Relaxed structures from a DFT study of interstitial Ru in SiC (F-43m)

They can include metastable forms and reference structures, such as a clean host or a free molecule. Learned potentials proposed many of the starting structures, and made any amorphous part.

A periodic cell (C36RuSi36, charge +2), relaxed in r2SCAN:
73
Lattice="0 -4.3567 8.7134 8.7134 0 4.3567 -4.3567 8.7134 0" pbc="T T T"
Si -4.35 8.706 0.015
C 1.101 1.074 1.097
C -1.081 3.255 1.095
Si -2.161 4.38 2.145
Si 2.217 -0.011 2.151
Si 0.026 2.18 2.176
Si 2.192 4.35 2.186
Si 0.021 6.528 2.183
C 1.18 -1.184 3.195
C -1.082 1.072 3.242
C 3.259 1.062 3.28
C 1.1 3.255 3.267
C -1.065 5.422 3.262
C 3.272 5.438 3.277
C 1.096 7.616 3.276
Si 0.16 -0.165 4.214
Si 2.184 2.18 4.342
Si 0.034 4.354 4.344
Si 4.36 -0.021 4.365
Si 6.546 2.13 4.404
Si 4.324 4.354 4.387
Si -2.13 6.488 4.369
Si 2.181 6.531 4.362
C 5.453 5.439 5.421
C 3.275 -1.108 5.455
Ru -1.082 1.082 5.454
C 1.128 1.074 5.456
C 5.439 1.063 5.469
C -1.075 3.291 5.453
C 3.243 3.261 5.453
C -3.256 5.439 5.454
C 1.098 5.44 5.453
C 3.274 7.615 5.453
Si 6.521 -0.035 6.538
Si 4.322 2.161 6.513
Si 2.208 4.389 6.541
Si 0.007 6.52 6.543
Si 4.361 6.506 6.505
Si 0.023 -2.197 6.568
Si 2.197 -0.032 6.56
Si -2.181 4.359 6.563
Si 0.165 2.32 6.698
C 5.37 3.343 7.548
C 1.103 -1.105 7.639
C 5.445 -1.103 7.636
C 3.272 1.08 7.637
C -3.258 3.267 7.636
C -1.076 5.438 7.638
C 3.275 5.467 7.63
C -1.071 1.084 7.664
C 1.181 3.343 7.715
Si 6.389 2.323 8.568
Si 2.191 -2.191 8.726
Si 6.519 -2.186 8.713
Si 0.032 -0.023 8.733
Si 4.353 -0.028 8.711
Si -2.179 2.195 8.72
Si 4.334 4.39 8.731
Si 2.225 2.168 8.762
Si 0.012 4.384 8.754
C 5.456 -3.264 9.832
C 3.275 -1.102 9.816
C 7.63 -1.129 9.819
C 1.108 1.08 9.812
C 5.418 1.081 9.815
C -1.062 3.256 9.796
C 3.289 3.273 9.827
Si 4.329 -2.217 10.904
Si 4.359 2.192 10.926
Si 2.185 4.353 10.914
Si 6.39 -0.161 11.055
C 7.632 -3.277 12
C 5.372 -1.18 12.076

A periodic cell (C36RuSi36, charge +4), relaxed in r2SCAN:
73
Lattice="0 -4.3567 8.7134 8.7134 0 4.3567 -4.3567 8.7134 0" pbc="T T T"
C 1.133 1.055 1.054
C -1.054 3.266 1.076
Si 0.053 2.179 2.139
Si -2.137 4.402 2.131
Si 2.21 -0.002 2.186
Si 0.043 6.547 2.182
C -1.045 1.077 3.23
C 1.112 -1.08 3.257
C 3.288 1.089 3.263
C 1.117 3.26 3.256
C 3.225 5.439 3.315
C -1.056 5.455 3.251
C 1.111 7.639 3.27
Si -1.972 2.411 4.058
Si 2.22 2.182 4.339
Si 0.088 4.412 4.317
Si -2.146 6.552 4.329
Si 0.038 0.002 4.352
Si 4.368 -0.001 4.352
Si 8.687 0.016 4.378
Si 6.558 2.129 4.403
Si 4.373 4.36 4.369
Si 2.156 6.556 4.389
C 3.292 -1.095 5.434
C 1.132 1.084 5.416
C 3.285 3.276 5.436
C -3.238 5.454 5.411
C 5.461 5.462 5.429
C 3.293 7.623 5.44
C 5.46 1.07 5.456
C -0.964 3.332 5.451
C 1.119 5.461 5.454
Ru -2.378 1.868 6.226
Si 0.053 -2.211 6.531
Si 2.195 -0.017 6.495
Si 6.539 -0.005 6.526
Si 0.187 2.198 6.527
Si 4.368 2.178 6.501
Si 2.223 4.378 6.528
Si -2.127 4.485 6.497
Si 0.028 6.533 6.507
Si 4.378 6.549 6.543
C 1.122 -1.1 7.607
C 5.472 -1.105 7.61
C 3.258 1.103 7.585
C -3.178 3.275 7.588
C 1.142 3.301 7.627
C 5.453 3.322 7.553
C -1.047 5.467 7.626
C 3.294 5.46 7.615
C -0.954 1.106 7.663
Si 4.23 -0.131 8.572
Si 2.189 -2.2 8.697
Si 6.547 -2.195 8.705
Si 0.094 -0.026 8.747
Si 2.187 2.184 8.698
Si 0.033 4.366 8.705
Si 4.376 4.381 8.694
Si -2.128 2.18 8.823
C 5.086 1.002 9.729
C 5.448 -3.247 9.793
C 3.259 -1.112 9.809
C 7.665 -1.118 9.791
C 1.129 1.102 9.809
C -1.04 3.287 9.811
C 3.228 3.329 9.777
Si 4.361 -2.202 10.883
Si 2.181 -0.008 10.885
Si 2.145 4.396 10.888
Si 4.064 2.264 10.962
Si 6.733 -0.3 11.113
C 7.649 -3.278 11.968
C 5.447 -1.15 12.032

A periodic cell (C36RuSi36, charge +4, atomic moments summing to 1.4 μB), relaxed in r2SCAN:
73
Lattice="0 -4.3567 8.7134 8.7134 0 4.3567 -4.3567 8.7134 0" pbc="T T T"
C 1.109 1.084 1.075
C -1.101 3.221 1.114
Si 2.178 0.009 2.191
Si 0.026 2.158 2.172
Si -2.169 4.349 2.18
Si 0.025 6.546 2.175
C -1.063 1.061 3.238
C 1.108 3.261 3.243
C -1.089 5.467 3.229
C 1.09 -1.088 3.255
C 3.277 1.068 3.253
C 3.259 5.431 3.273
C 1.104 7.621 3.26
Si 0.01 -0.016 4.342
Si 4.365 -0.016 4.346
Si 2.235 2.181 4.301
Si 0.062 4.435 4.264
Si 2.183 6.547 4.349
Si -2.168 6.553 4.331
Si 8.687 0.029 4.381
Si 6.535 2.129 4.376
Si 4.346 4.344 4.356
C -1.059 3.397 5.348
C 3.278 -1.099 5.433
C 1.154 1.063 5.387
C 5.444 1.066 5.447
C 3.268 3.26 5.429
C -3.28 5.469 5.407
C 1.108 5.453 5.436
C 3.282 7.617 5.438
C 5.391 5.418 5.499
Si 0.327 2.36 6.304
Si 0.005 -2.196 6.532
Si 2.207 -0.025 6.522
Si 6.535 -0.022 6.511
Si 4.35 2.163 6.503
Si 2.226 4.389 6.51
Si -2.177 4.531 6.517
Si 0.019 6.541 6.507
Ru -1.883 2.015 6.591
Si 4.333 6.544 6.565
C 1.099 -1.099 7.605
C 5.467 -1.101 7.61
C 3.282 1.086 7.615
C -3.275 3.301 7.597
C 1.132 3.29 7.615
C 5.425 3.276 7.592
C 3.271 5.441 7.626
C -1.062 5.471 7.619
C -1.233 0.872 7.904
Si 6.527 2.159 8.512
Si 2.191 -2.183 8.709
Si 6.526 -2.22 8.686
Si 4.329 -0.067 8.652
Si 2.191 2.164 8.696
Si 0 4.358 8.697
Si 4.351 4.355 8.703
Si 0.066 -0.109 8.798
Si -2.234 2.197 8.959
C 5.443 -3.282 9.785
C 3.28 -1.096 9.796
C 7.638 -1.132 9.774
C 1.099 1.092 9.789
C 5.402 1.1 9.774
C -1.071 3.289 9.823
C 3.246 3.281 9.781
Si 4.333 -2.236 10.865
Si 6.469 -0.284 10.852
Si 2.192 -0.009 10.875
Si 4.217 2.178 10.88
Si 2.164 4.359 10.884
C 7.628 -3.275 11.964
C 5.402 -1.167 12.003

A periodic cell (C36RuSi36), relaxed in r2SCAN:
73
Lattice="0 -4.3567 8.7134 8.7134 0 4.3567 -4.3567 8.7134 0" pbc="T T T"
C 1.094 1.084 1.083
C -1.091 3.261 1.083
Si 2.21 -0.009 2.145
Si -2.172 4.378 2.14
Si 0.009 2.19 2.174
Si 2.186 4.352 2.182
Si 0.011 6.537 2.174
C 1.181 -1.184 3.176
C -1.09 1.079 3.224
C 3.252 1.064 3.266
C 1.098 3.256 3.256
C -1.073 5.427 3.252
C 3.262 5.445 3.268
C 1.089 7.622 3.265
Si 0.117 -0.187 4.188
Si 2.173 2.179 4.338
Si 0.02 4.346 4.328
Si 2.177 6.543 4.349
Si 4.349 -0.018 4.351
Si 6.535 2.146 4.387
Si 4.315 4.357 4.372
Si -2.139 6.502 4.353
Si 4.353 8.71 4.354
C 3.267 -1.103 5.442
Ru -1.09 1.089 5.443
C 1.129 1.081 5.444
C -1.081 3.301 5.445
C 3.235 3.268 5.442
C -3.265 5.448 5.445
C 1.09 5.449 5.442
C 5.442 5.447 5.408
C 3.266 7.624 5.439
C 5.432 1.068 5.459
Si 4.355 -2.177 6.536
Si 2.186 -0.016 6.54
Si 6.521 -0.031 6.539
Si 4.312 2.176 6.509
Si 2.205 4.389 6.537
Si 4.354 6.521 6.499
Si 0.011 -2.173 6.56
Si -2.184 4.354 6.556
Si 0.129 2.359 6.697
C 5.349 3.357 7.532
C 1.103 -1.092 7.628
C 5.428 -1.09 7.626
C 3.264 1.091 7.627
C -3.271 3.271 7.624
C -1.084 5.446 7.626
C 3.266 5.483 7.62
C -1.079 1.096 7.659
C 1.184 3.357 7.711
Si 6.415 2.362 8.541
Si 2.185 -2.177 8.711
Si 6.516 -2.158 8.697
Si 0.014 -0.019 8.711
Si 4.349 -0.01 8.712
Si -2.183 2.205 8.699
Si 2.219 2.184 8.746
Si 0.004 4.384 8.737
Si 4.322 4.392 8.715
C 5.448 -3.251 9.821
C 3.267 -1.095 9.807
C 7.623 -1.123 9.809
C 1.1 1.087 9.802
C 5.402 1.091 9.807
C -1.069 3.262 9.785
C 3.28 3.282 9.819
Si 4.32 -2.203 10.898
Si 4.355 2.195 10.908
Si 2.179 4.359 10.905
Si 6.413 -0.177 11.064
C 7.624 -3.267 11.988
C 5.353 -1.181 12.071

A periodic cell (C36RuSi36, atomic moments summing to 0.7 μB), relaxed in r2SCAN:
73
Lattice="0 -4.3567 8.7134 8.7134 0 4.3567 -4.3567 8.7134 0" pbc="T T T"
Si -4.354 8.711 0.002
C 1.095 1.082 1.084
C -1.09 3.261 1.083
Si 2.206 -0.007 2.143
Si -2.175 4.383 2.137
Si 0.012 2.182 2.173
Si 0.013 6.536 2.171
C 1.178 -1.183 3.176
C -1.084 1.075 3.221
C -1.073 5.429 3.248
C 3.25 1.066 3.267
C 1.09 3.263 3.254
C 3.262 5.445 3.267
C 1.089 7.622 3.265
Si 0.153 -0.161 4.204
Si 2.167 2.184 4.334
Si 0.02 4.354 4.338
Si 4.351 -0.015 4.354
Si 6.534 2.142 4.39
Si 4.319 4.357 4.374
Si -2.145 6.498 4.353
Si 2.174 6.539 4.351
C 3.267 -1.103 5.444
Ru -1.09 1.091 5.443
C 1.128 1.08 5.44
C -1.082 3.314 5.444
C 3.232 3.268 5.441
C -3.264 5.448 5.442
C 1.091 5.449 5.443
C 5.442 5.447 5.408
C 3.265 7.622 5.441
C 5.431 1.069 5.459
Si 0.011 -2.18 6.549
Si 2.18 -0.019 6.543
Si 6.519 -0.021 6.538
Si 4.317 2.174 6.506
Si -2.184 4.361 6.545
Si 2.196 4.392 6.534
Si 0.003 6.533 6.536
Si 4.356 6.516 6.498
Si 0.158 2.339 6.682
C 5.352 3.357 7.528
C 1.095 -1.098 7.629
C 5.436 -1.095 7.625
C 3.264 1.088 7.627
C -3.264 3.277 7.626
C -1.083 5.447 7.628
C 3.265 5.478 7.619
C -1.085 1.091 7.663
C 1.182 3.356 7.713
Si 6.375 2.34 8.562
Si 2.18 -2.18 8.712
Si 6.516 -2.167 8.709
Si 0.016 -0.01 8.712
Si 4.353 -0.014 8.708
Si -2.184 2.197 8.701
Si 2.215 2.182 8.748
Si 0.008 4.389 8.74
Si 4.331 4.396 8.715
C 5.447 -3.254 9.824
C 3.265 -1.095 9.806
C 7.624 -1.134 9.807
C 1.1 1.089 9.8
C 5.401 1.086 9.811
C -1.067 3.265 9.785
C 3.283 3.282 9.819
Si 4.325 -2.206 10.898
Si 2.182 -0.001 10.891
Si 4.361 2.198 10.912
Si 2.179 4.362 10.904
Si 6.379 -0.153 11.047
C 7.625 -3.269 11.991
C 5.356 -1.181 12.071

A periodic cell (C36RuSi36, charge -2), relaxed in r2SCAN:
73
Lattice="0 -4.3567 8.7134 8.7134 0 4.3567 -4.3567 8.7134 0" pbc="T T T"
C 1.093 1.1 1.11
C -1.072 3.235 1.118
Si 2.184 0.001 2.172
Si 0.019 2.168 2.196
Si -2.161 4.352 2.171
Si 0.033 6.539 2.153
C -1.075 1.055 3.239
C 1.126 3.261 3.238
C -1.065 5.467 3.221
C 1.094 -1.091 3.251
C 3.279 1.077 3.26
C 3.258 5.428 3.278
C 1.112 7.625 3.259
Si 4.367 -0.01 4.347
Si 2.191 2.174 4.337
Si 0.057 4.391 4.3
Si 4.373 4.364 4.343
Si -2.167 6.528 4.325
Si -0.008 -0.007 4.353
Si 8.682 0.04 4.396
Si 6.532 2.182 4.37
Si 2.203 6.546 4.357
C -0.946 3.373 5.297
C 3.28 -1.115 5.424
C 1.119 1.055 5.41
C 5.442 1.075 5.449
C 3.272 3.261 5.428
C -3.271 5.461 5.414
C 1.127 5.461 5.42
C 5.441 5.429 5.462
C 3.253 7.627 5.461
Si 0.005 -2.19 6.532
Si 2.176 -0.035 6.512
Si 6.524 -0.02 6.539
Ru -2.166 2.171 6.524
Si 0.106 2.166 6.516
Si 4.344 2.167 6.523
Si -2.166 4.44 6.516
Si 2.194 4.36 6.516
Si 0.018 6.508 6.505
Si 4.355 6.536 6.531
C 1.12 -1.139 7.622
C 5.437 -1.125 7.593
C 3.243 1.063 7.584
C 1.127 3.27 7.619
C 5.433 3.27 7.589
C -1.058 5.448 7.619
C 3.276 5.436 7.613
C -0.948 0.951 7.739
C -3.392 3.382 7.743
Si 6.54 2.17 8.609
Si 2.189 -2.218 8.712
Si 6.534 -2.194 8.69
Si 0.053 -0.054 8.748
Si 4.323 -0.054 8.664
Si 2.192 2.162 8.7
Si 0.008 4.342 8.686
Si 4.371 4.344 8.708
Si -2.17 2.177 8.798
C 5.317 0.957 9.674
C 5.448 -3.272 9.788
C 3.261 -1.13 9.783
C 7.637 -1.128 9.775
C 1.138 1.071 9.815
C -1.058 3.284 9.811
C 3.252 3.281 9.782
Si 4.357 -2.192 10.876
Si 6.536 -0.105 10.882
Si 2.216 -0.022 10.882
Si 4.273 2.18 10.888
Si 2.185 4.372 10.885
C 7.603 -3.242 11.987
C 5.428 -1.121 11.993

A periodic cell (C36RuSi36, charge -1, atomic moments summing to 0.7 μB), relaxed in r2SCAN:
73
Lattice="0 -4.3567 8.7134 8.7134 0 4.3567 -4.3567 8.7134 0" pbc="T T T"
C 1.09 1.1 1.107
C -1.075 3.243 1.107
Si 2.186 0.003 2.172
Si 0.013 2.171 2.19
Si -2.163 4.349 2.17
Si 0.038 6.536 2.168
C 1.094 -1.09 3.249
C -1.08 1.058 3.238
C 1.119 3.257 3.24
C -1.068 5.456 3.233
C 3.281 1.079 3.258
C 3.256 5.426 3.27
C 1.115 7.624 3.264
Si 4.367 -0.01 4.345
Si 2.192 2.171 4.335
Si 0.057 4.38 4.302
Si 4.375 4.363 4.344
Si -2.166 6.535 4.324
Si -0.003 -0.007 4.351
Si 8.674 0.037 4.402
Si 6.533 2.179 4.367
Si 2.2 6.543 4.354
C 3.283 -1.114 5.423
C 1.12 1.054 5.412
C 5.445 1.075 5.444
C -0.887 3.344 5.38
C 3.27 3.263 5.424
C -3.274 5.473 5.412
C 1.124 5.453 5.419
C 5.445 5.428 5.462
C 3.256 7.62 5.457
Si 0.002 -2.183 6.532
Si 2.179 -0.038 6.508
Si 6.523 -0.024 6.531
Ru -2.258 2.231 6.479
Si 0.124 2.162 6.527
Si 4.341 2.164 6.511
Si 2.197 4.359 6.518
Si -2.176 4.49 6.529
Si 0.024 6.511 6.501
Si 4.357 6.533 6.532
C 1.113 -1.13 7.621
C 5.443 -1.129 7.588
C 3.243 1.064 7.583
C 1.128 3.272 7.626
C 5.43 3.267 7.582
C 3.281 5.434 7.617
C -1.049 5.468 7.628
C -0.957 0.995 7.712
C -3.275 3.405 7.825
Si 4.311 -0.076 8.646
Si 6.486 2.13 8.588
Si 2.183 -2.211 8.716
Si 6.537 -2.194 8.693
Si 0.045 -0.043 8.739
Si 2.183 2.159 8.698
Si 0.015 4.349 8.698
Si 4.373 4.341 8.711
Si -2.155 2.178 8.822
C 5.331 0.916 9.663
C 5.452 -3.269 9.792
C 3.257 -1.129 9.786
C 7.634 -1.117 9.779
C 1.128 1.071 9.813
C -1.043 3.281 9.825
C 3.244 3.276 9.781
Si 4.242 2.111 10.808
Si 4.359 -2.19 10.877
Si 6.536 -0.094 10.884
Si 2.203 -0.028 10.878
Si 2.182 4.369 10.886
C 7.608 -3.25 11.983
C 5.435 -1.114 11.989

A periodic cell (C36RuSi36, charge +1, atomic moments summing to 0.3 μB), relaxed in r2SCAN:
73
Lattice="0 -4.3567 8.7134 8.7134 0 4.3567 -4.3567 8.7134 0" pbc="T T T"
Si -4.351 8.704 0.011
C 1.102 1.074 1.095
C -1.082 3.254 1.094
Si -2.163 4.375 2.148
Si 2.217 -0.014 2.154
Si 0.021 2.18 2.18
Si 2.193 4.346 2.19
Si 0.021 6.528 2.184
C 1.185 -1.188 3.191
C -1.082 1.072 3.238
C 3.26 1.058 3.278
C 1.103 3.251 3.267
C -1.064 5.42 3.262
C 3.271 5.437 3.279
C 1.097 7.615 3.276
Si 0.145 -0.178 4.209
Si 2.184 2.174 4.346
Si 0.032 4.345 4.342
Si 4.359 -0.024 4.364
Si 6.544 2.134 4.402
Si 4.324 4.351 4.385
Si -2.131 6.491 4.366
Si 2.183 6.532 4.361
C 5.451 5.439 5.42
C 3.276 -1.11 5.454
Ru -1.082 1.081 5.454
C 1.136 1.073 5.454
C 5.439 1.062 5.469
C -1.075 3.292 5.454
C 3.243 3.261 5.453
C -3.257 5.439 5.455
C 1.098 5.44 5.453
C 3.274 7.615 5.452
Si 6.525 -0.036 6.545
Si 4.322 2.164 6.517
Si 2.211 4.385 6.545
Si 0.007 6.524 6.545
Si 4.362 6.509 6.507
Si 0.022 -2.188 6.569
Si 2.196 -0.027 6.554
Si -2.179 4.352 6.564
Si 0.151 2.333 6.703
C 5.363 3.346 7.545
C 1.108 -1.102 7.639
C 5.44 -1.1 7.636
C 3.272 1.082 7.638
C -3.261 3.264 7.635
C -1.076 5.437 7.637
C 3.274 5.472 7.631
C -1.071 1.087 7.668
C 1.187 3.345 7.718
Si 6.405 2.339 8.561
Si 2.192 -2.189 8.724
Si 6.521 -2.176 8.711
Si 0.027 -0.024 8.727
Si 4.354 -0.022 8.718
Si -2.177 2.195 8.715
Si 4.332 4.387 8.728
Si 2.226 2.172 8.759
Si 0.013 4.38 8.751
C 5.456 -3.261 9.832
C 3.275 -1.103 9.818
C 7.63 -1.13 9.82
C 1.108 1.079 9.813
C 5.41 1.081 9.817
C -1.061 3.255 9.796
C 3.288 3.274 9.829
Si 4.328 -2.214 10.907
Si 4.36 2.188 10.921
Si 2.186 4.353 10.915
Si 6.404 -0.173 11.062
C 7.632 -3.275 11.999
C 5.367 -1.185 12.079

A periodic cell (C36RuSi36, charge +3, atomic moments summing to 0.7 μB), relaxed in r2SCAN:
73
Lattice="0 -4.3567 8.7134 8.7134 0 4.3567 -4.3567 8.7134 0" pbc="T T T"
Si -0.005 0.021 0.029
C 1.13 1.072 1.071
C -1.053 3.266 1.078
Si 0.06 2.181 2.141
Si -2.138 4.396 2.133
Si 2.209 0.005 2.187
Si 0.042 6.548 2.18
C -1.034 1.079 3.216
C 1.114 -1.084 3.257
C 3.289 1.092 3.265
C 1.118 3.266 3.258
C 3.232 5.441 3.309
C -1.055 5.454 3.251
C 1.11 7.638 3.27
Si -1.97 2.387 4.073
Si 0.033 0.001 4.346
Si 2.216 2.185 4.339
Si 0.082 4.408 4.324
Si -2.146 6.547 4.331
Si 4.37 0.002 4.353
Si 6.56 2.135 4.398
Si 4.38 4.363 4.361
Si 2.164 6.556 4.388
C 3.29 -1.096 5.433
C 1.123 1.085 5.415
C -0.974 3.338 5.444
C 3.288 3.276 5.434
C -3.233 5.445 5.415
C 5.464 5.462 5.43
C 3.293 7.625 5.443
C 5.461 1.071 5.456
C 1.121 5.463 5.453
Ru -2.405 1.843 6.204
Si 0.055 -2.215 6.53
Si 2.186 -0.015 6.492
Si 6.545 -0.003 6.525
Si 0.165 2.196 6.527
Si 4.369 2.178 6.503
Si 2.221 4.377 6.527
Si -2.129 4.468 6.509
Si 0.025 6.531 6.51
Si 4.378 6.547 6.539
C 1.12 -1.101 7.609
C 5.47 -1.105 7.608
C 3.247 1.1 7.575
C -3.21 3.302 7.624
C 1.137 3.299 7.627
C 5.457 3.315 7.554
C -1.051 5.465 7.626
C 3.295 5.457 7.617
C -0.963 1.106 7.679
Si 4.212 -0.137 8.565
Si 2.187 -2.201 8.703
Si 6.55 -2.192 8.706
Si 0.086 -0.02 8.744
Si 2.187 2.183 8.7
Si 0.031 4.369 8.708
Si 4.381 4.373 8.696
Si -2.13 2.186 8.813
C 5.092 0.982 9.68
C 5.452 -3.247 9.795
C 3.252 -1.12 9.806
C 7.681 -1.133 9.787
C 1.13 1.099 9.81
C -1.044 3.289 9.812
C 3.231 3.322 9.779
Si 4.365 -2.194 10.884
Si 2.187 -0.003 10.887
Si 2.153 4.396 10.891
Si 4.092 2.301 10.998
Si 6.746 -0.28 11.093
C 7.651 -3.277 11.975
C 5.457 -1.146 12.025

A periodic cell (C36RuSi36, charge +3, atomic moments summing to 2.1 μB), relaxed in r2SCAN:
73
Lattice="0 -4.3567 8.7134 8.7134 0 4.3567 -4.3567 8.7134 0" pbc="T T T"
Si -0.012 0.018 0.023
C 1.125 1.075 1.069
C -1.061 3.26 1.084
Si 0.058 2.177 2.142
Si -2.144 4.392 2.133
Si 2.205 0.007 2.185
Si 0.043 6.549 2.178
C -1.035 1.066 3.209
C -1.064 5.456 3.242
C 1.114 -1.088 3.252
C 3.289 1.088 3.261
C 1.114 3.264 3.256
C 3.243 5.439 3.302
C 1.113 7.635 3.268
Si -2.031 2.317 4.058
Si 0.035 -0.007 4.34
Si 4.371 -0.002 4.349
Si 2.219 2.183 4.33
Si 0.069 4.408 4.303
Si -2.148 6.547 4.332
Si 6.557 2.136 4.391
Si 4.377 4.365 4.356
Si 2.175 6.552 4.374
C 3.292 -1.098 5.432
C 1.133 1.076 5.41
C 3.284 3.275 5.426
C -1.004 3.355 5.434
C -3.236 5.446 5.414
C 5.458 5.458 5.434
C 3.284 7.624 5.444
C 5.459 1.073 5.452
C 1.112 5.455 5.451
Ru -2.253 1.868 6.276
Si 0.055 -2.218 6.534
Si 2.199 -0.021 6.501
Si 6.54 -0.014 6.517
Si 0.194 2.186 6.517
Si 4.36 2.176 6.495
Si 2.219 4.375 6.518
Si -2.15 4.476 6.532
Si 0.024 6.537 6.517
Si 4.371 6.547 6.535
C 5.446 3.311 7.549
C 1.123 -1.101 7.611
C 5.469 -1.093 7.617
C 3.252 1.103 7.577
C -3.24 3.311 7.64
C 1.132 3.298 7.628
C -1.051 5.469 7.628
C 3.291 5.455 7.612
C -0.98 1.078 7.721
Si 4.252 -0.085 8.608
Si 2.196 -2.193 8.711
Si 6.544 -2.197 8.698
Si 2.195 2.183 8.705
Si 0.023 4.371 8.711
Si 4.373 4.374 8.696
Si 0.091 -0.038 8.761
Si -2.155 2.211 8.828
C 5.072 1.109 9.709
C 5.453 -3.251 9.793
C 3.264 -1.109 9.806
C 7.689 -1.146 9.774
C 1.135 1.097 9.811
C -1.045 3.291 9.815
C 3.233 3.329 9.778
Si 4.362 -2.196 10.88
Si 2.197 -0.005 10.891
Si 4.136 2.257 10.942
Si 2.16 4.394 10.891
Si 6.736 -0.308 11.061
C 7.644 -3.269 11.977
C 5.45 -1.143 12.014

A periodic cell (C36RuSi36), relaxed in r2SCAN:
73
Lattice="0 -4.3567 8.7134 8.7134 0 4.3567 -4.3567 8.7134 0" pbc="T T T"
C -1.1 3.273 1.122
C 1.095 1.038 1.165
Si 2.2 -0.023 2.21
Si 0.013 2.186 2.193
Si -2.182 4.358 2.191
Si 0.029 6.546 2.203
C 1.108 3.29 3.248
C 1.082 -1.093 3.27
C -1.078 1.094 3.273
C 3.298 1.099 3.262
C -1.064 5.435 3.253
C 3.29 5.459 3.277
C 1.123 7.619 3.256
Si 4.421 0.019 4.319
Si 2.202 2.217 4.322
Si -2.175 6.528 4.266
Si 0.012 0.004 4.367
Si -2.167 2.181 4.356
Si 6.562 2.196 4.362
Si 0.014 4.36 4.353
Si 4.377 4.372 4.364
Si 2.199 6.54 4.358
C 3.4 -1.073 5.348
C -3.265 5.324 5.332
C 5.477 1.098 5.432
C 1.084 1.162 5.402
C -1.066 3.264 5.438
C 3.291 3.269 5.438
C 1.113 5.429 5.435
C 3.276 7.636 5.441
C 5.455 5.456 5.459
Si -0.2 -2.295 6.359
Si 2.292 0.204 6.384
Si 6.554 0.015 6.53
Si 0.015 2.198 6.545
Si 4.395 2.189 6.516
Si -2.153 4.292 6.548
Si 2.19 4.343 6.527
Si 0.084 6.522 6.541
Si 4.35 6.541 6.529
Ru 1.916 -1.93 6.668
C 5.459 -1.074 7.614
C -1.088 1.116 7.635
C 3.311 1.131 7.624
C -3.263 3.265 7.638
C 1.117 3.257 7.635
C 5.458 3.259 7.612
C 3.261 5.444 7.61
C -0.987 5.378 7.703
C 1.118 -1.035 8.128
Si 0.028 -4.342 8.719
Si 6.515 -2.18 8.691
Si 4.374 0.003 8.713
Si -2.171 2.195 8.735
Si 2.201 2.183 8.719
Si 4.347 4.322 8.67
Si -0.051 0.093 8.823
Si 0.042 4.331 8.755
Si 2.251 -2.221 8.95
C 5.481 -3.272 9.822
C 7.561 -1.059 9.764
C 1.122 1.141 9.835
C 5.456 1.105 9.804
C -1.068 3.253 9.834
C 3.283 3.264 9.798
C 3.357 -1.066 9.878
Si 4.421 -2.167 10.923
Si 2.207 0.023 10.898
Si 6.535 0.025 10.902
Si 4.367 2.185 10.892
Si 2.192 4.331 10.889
C 7.604 -3.289 11.986
C 5.483 -1.072 12.007

A periodic cell (C36RuSi36, atomic moments summing to 1.3 μB), relaxed in r2SCAN:
73
Lattice="0 -4.3567 8.7134 8.7134 0 4.3567 -4.3567 8.7134 0" pbc="T T T"
C 1.089 1.071 1.146
C -1.101 3.28 1.131
Si 2.201 -0.004 2.205
Si 0.005 2.193 2.201
Si -2.183 4.357 2.202
Si 2.194 4.379 2.195
Si 0.024 6.548 2.207
C 1.086 -1.083 3.267
C -1.072 1.092 3.278
C 3.299 1.109 3.258
C 1.104 3.286 3.263
C -1.066 5.436 3.26
C 3.289 5.453 3.277
C 1.127 7.624 3.257
Si 4.429 0.033 4.318
Si 2.203 2.208 4.333
Si -2.169 6.535 4.271
Si 0.018 0.003 4.37
Si -2.169 2.175 4.355
Si 6.557 2.2 4.374
Si 0.011 4.362 4.362
Si 4.377 4.368 4.365
Si 2.205 6.543 4.355
C 3.41 -1.041 5.331
C -3.303 5.328 5.338
C 1.097 1.139 5.418
C 5.481 1.105 5.442
C -1.066 3.254 5.438
C 3.292 3.266 5.442
C 1.123 5.431 5.432
C 3.279 7.634 5.449
C 5.454 5.452 5.465
Si 2.293 0.183 6.441
Si -0.16 -2.257 6.455
Si 6.56 0.017 6.536
Si 0.016 2.188 6.548
Si 4.396 2.188 6.522
Si -2.17 4.265 6.54
Si 2.194 4.342 6.531
Si 0.114 6.539 6.531
Si 4.353 6.539 6.537
Ru 2.033 -2.01 6.689
C 5.471 -1.071 7.628
C -1.104 1.131 7.638
C 3.32 1.13 7.637
C 1.127 3.243 7.633
C -3.275 3.264 7.647
C 5.456 3.255 7.619
C 3.263 5.44 7.613
C -0.959 5.341 7.679
C 0.952 -0.952 7.834
Si 0.016 -4.339 8.721
Si 6.535 -2.181 8.703
Si 4.374 0.006 8.713
Si -2.181 2.199 8.741
Si 2.199 2.171 8.727
Si 0.057 4.316 8.745
Si 4.344 4.316 8.676
Si -0.071 0.094 8.812
Si 2.266 -2.236 8.905
C 5.48 -3.27 9.818
C 7.593 -1.067 9.786
C 1.107 1.123 9.838
C 5.456 1.101 9.808
C -1.071 3.261 9.833
C 3.276 3.257 9.803
C 3.32 -1.06 9.853
Si 4.405 -2.166 10.91
Si 6.54 0.025 10.904
Si 4.363 2.181 10.895
Si 2.196 4.337 10.893
C 7.599 -3.285 12.002
C 5.478 -1.074 11.998
